Relaxed structures: Bi2Se3

The amount of Cl in strained Bi2Se3 was varied, by putting it in place of one Se atom (3-fold site) in cells of 35, 20 and 10 atoms. In each cell the atoms and the lattice normal to the strained plane relaxed.

Bi2Se3 (R-3m), under -1% of biaxial strain in the (0001) plane, relaxed in PBE+D3(BJ) (Quantum ESPRESSO):
{"group": "R-3m", "cell": {"a": 4.104, "c": 28.624}, "sites": [["Bi", "6c", 0, 0, 0.4009], ["Se", "3a", 0, 0, 0], ["Se", "6c", 0, 0, 0.2101]]}

Cl substituting for Se (3-fold site) in Bi2Se3 (R-3m), under -1% of biaxial strain in the (0001) plane, 4.76% Cl, relaxed in PBE+D3(BJ) (Quantum ESPRESSO):
{"group": "R3", "cell": {"a": 10.857, "c": 28.774}, "sites": [["Bi", "3a", 0, 0, 0.2572], ["Bi", "3a", 0, 0, 0.4541], ["Bi", "9b", 0.0477, 0.8099, 0.9241], ["Bi", "9b", 0.0492, 0.8016, 0.1258], ["Bi", "9b", 0.1409, 0.4296, 0.4557], ["Bi", "9b", 0.1414, 0.4278, 0.259], ["Cl", "3a", 0, 0, 0.0709], ["Se", "3a", 0, 0, 0.647], ["Se", "3a", 0, 0, 0.8569], ["Se", "9b", 0.0441, 0.8067, 0.5217], ["Se", "9b", 0.0454, 0.8069, 0.7345], ["Se", "9b", 0.0493, 0.8101, 0.3127], ["Se", "9b", 0.1422, 0.4282, 0.8574], ["Se", "9b", 0.1427, 0.4259, 0.0674], ["Se", "9b", 0.1436, 0.4296, 0.6463]]}

Cl substituting for Se (3-fold site) in Bi2Se3 (R-3m), under -1% of biaxial strain in the (0001) plane, 8.33% Cl, relaxed in PBE+D3(BJ) (Quantum ESPRESSO):
{"group": "R3m", "cell": {"a": 8.207, "c": 28.781}, "sites": [["Bi", "3a", 0, 0, 0.1], ["Bi", "3a", 0, 0, 0.9007], ["Bi", "9b", 0.167, 0.334, 0.4318], ["Bi", "9b", 0.1697, 0.3393, 0.2326], ["Cl", "3a", 0, 0, 0.2887], ["Se", "3a", 0, 0, 0.5053], ["Se", "3a", 0, 0, 0.7111], ["Se", "9b", 0.0021, 0.501, 0.5003], ["Se", "9b", 0.0026, 0.5013, 0.7111], ["Se", "9b", 0.0032, 0.5016, 0.2889]]}

Cl substituting for Se (3-fold site) in Bi2Se3 (R-3m), under -1% of biaxial strain in the (0001) plane, 16.7% Cl, relaxed in PBE+D3(BJ) (Quantum ESPRESSO):
10
Lattice="4.1037 0 0 -2.0518 3.5539 0 0 -2.3693 19.3362" pbc="T T T"
Bi 2.052 1.185 2.123
Se 0 2.369 3.655
Se 0 0 6.079
Bi 2.052 1.185 7.689
Se 0 2.369 9.589
Bi 0 0 11.545
Se 2.052 1.185 13.118
Cl 2.052 -1.185 15.844
Bi 0 0 17.522
Se 2.052 1.185 19.185
